Crystal record: In2Au3As5 (R3m)

This crystal was built from In2Al3Sb5 (R3m; itself made from AlSb by substitution) by replacing Al by Au, then replacing Sb by As.

Method
Structure relaxed by PBEsol in our DFT code. Relaxed separately: the hybrid HSE06 (our DFT code), the machine-learned potential MACE-MPA-0 and r2SCAN (our DFT code).

Computing times, on virtual CPUs of a shared AMD EPYC server
Method | k-points | One run
PBEsol (our DFT code) | 8×8×8 | 2.8 min on 1 CPU
MS-PBEl (VASP) | 8×8×8 | not given
r2SCAN (our DFT code) | 8×8×8 | 2.3 min on 1 CPU
HSE06 (our DFT code) | 8×8×8 | 2.9 min on 16 CPUs
HISS (our DFT code) | 8×8×8 | 3.2 min on 16 CPUs
MACE-MPA-0 | n/a | under 1 s on 1 CPU
One run is the wall time to compute the 10-atom cell from scratch, at fixed geometry with those k-points, plus any analysis of its bands, orbitals and charges, which differs between methods.

HSE06 tends to make a metal's bands too wide and its moments too large, so a GGA is often nearer to measurement. The density of states is a broadened average over interpolated bands, and can be 20% or more from the value at the Fermi level itself.

Structure
data_In2Au3As5
_symmetry_space_group_name_H-M 'R3m'
_symmetry_Int_Tables_number 160
_cell_length_a 4.174
_cell_length_b 4.174
_cell_length_c 50.399
_cell_angle_alpha 90
_cell_angle_beta 90
_cell_angle_gamma 120
loop_
_atom_site_label
_atom_site_fract_x
_atom_site_fract_y
_atom_site_fract_z
Au1 0 0 0.4028
Au2 0 0 0.8
Au3 0 0 0.6008
In1 0 0 0.0004
In2 0 0 0.1981
As1 0 0 0.3535
As2 0 0 0.7502
As3 0 0 0.1453
As4 0 0 0.551
As5 0 0 0.9479

Properties
Formation energy (eV/atom): PBEsol gives 0.134, HSE06 gives 0.124, MACE-MPA-0 gives 0.091, r2SCAN gives 0.051
Volume per atom (Å³): PBEsol gives 25.34, HSE06 gives 25.76, MACE-MPA-0 gives 27.13, r2SCAN gives 25.73
Bulk modulus (GPa): MACE-MPA-0 gives 55
Density of states at E_F (states/eV per atom): PBEsol gives 0.56, HSE06 gives 0.45, r2SCAN gives 0.53
Highest phonon at Γ (cm⁻¹): PBEsol gives 208, MACE-MPA-0 gives 185, r2SCAN gives 214

It has no band gap in PBEsol. It has none in HSE06 or HISS either.

Stability
At 0 K, PBEsol finds a vibration that is very soft or unstable. In PBEsol it is unstable against its elements.